Relaxed structures: MnPt3

In MnPt3, one Pt atom in 24 was replaced by Ga or Ge. All runs used one cell of 32 atoms, in which the atoms and the lattice relaxed.

Ga substituting for Pt in MnPt3 (Pm-3m), 1 in 24, spin-polarized, relaxed in r2SCAN:
{"group": "P4/mmm", "cell": {"a": 7.848, "c": 7.754}, "sites": [["Ga", "1a", 0, 0, 0], ["Mn", "4j", 0.2552, 0.2552, 0], ["Mn", "4k", 0.2487, 0.2487, 0.5], ["Pt", "1b", 0, 0, 0.5], ["Pt", "1c", 0.5, 0.5, 0], ["Pt", "1d", 0.5, 0.5, 0.5], ["Pt", "2e", 0, 0.5, 0.5], ["Pt", "2f", 0, 0.5, 0], ["Pt", "8s", 0, 0.2471, 0.2432], ["Pt", "8t", 0.2488, 0.5, 0.2514]]}

Ga substituting for Pt in MnPt3 (Pm-3m), 1 in 24, spin-polarized, relaxed in PBEsol:
{"group": "P4/mmm", "cell": {"a": 7.767, "c": 7.697}, "sites": [["Ga", "1a", 0, 0, 0], ["Mn", "4j", 0.2543, 0.2543, 0], ["Mn", "4k", 0.2488, 0.2488, 0.5], ["Pt", "1b", 0, 0, 0.5], ["Pt", "1c", 0.5, 0.5, 0], ["Pt", "1d", 0.5, 0.5, 0.5], ["Pt", "2e", 0, 0.5, 0.5], ["Pt", "2f", 0, 0.5, 0], ["Pt", "8s", 0, 0.2476, 0.244], ["Pt", "8t", 0.249, 0.5, 0.2511]]}

Ge substituting for Pt in MnPt3 (Pm-3m), 1 in 24, spin-polarized, relaxed in r2SCAN:
{"group": "P4/mmm", "cell": {"a": 7.862, "c": 7.74}, "sites": [["Ge", "1a", 0, 0, 0], ["Mn", "4j", 0.2569, 0.2569, 0], ["Mn", "4k", 0.2486, 0.2486, 0.5], ["Pt", "1b", 0, 0, 0.5], ["Pt", "1c", 0.5, 0.5, 0], ["Pt", "1d", 0.5, 0.5, 0.5], ["Pt", "2e", 0, 0.5, 0.5], ["Pt", "2f", 0, 0.5, 0], ["Pt", "8s", 0, 0.2473, 0.2425], ["Pt", "8t", 0.2489, 0.5, 0.2516]]}

Ge substituting for Pt in MnPt3 (Pm-3m), 1 in 24, spin-polarized, relaxed in PBEsol:
{"group": "P4/mmm", "cell": {"a": 7.779, "c": 7.685}, "sites": [["Ge", "1a", 0, 0, 0], ["Mn", "4j", 0.2557, 0.2557, 0], ["Mn", "4k", 0.2488, 0.2488, 0.5], ["Pt", "1b", 0, 0, 0.5], ["Pt", "1c", 0.5, 0.5, 0], ["Pt", "1d", 0.5, 0.5, 0.5], ["Pt", "2e", 0, 0.5, 0.5], ["Pt", "2f", 0, 0.5, 0], ["Pt", "8s", 0, 0.2478, 0.2434], ["Pt", "8t", 0.2492, 0.5, 0.2512]]}
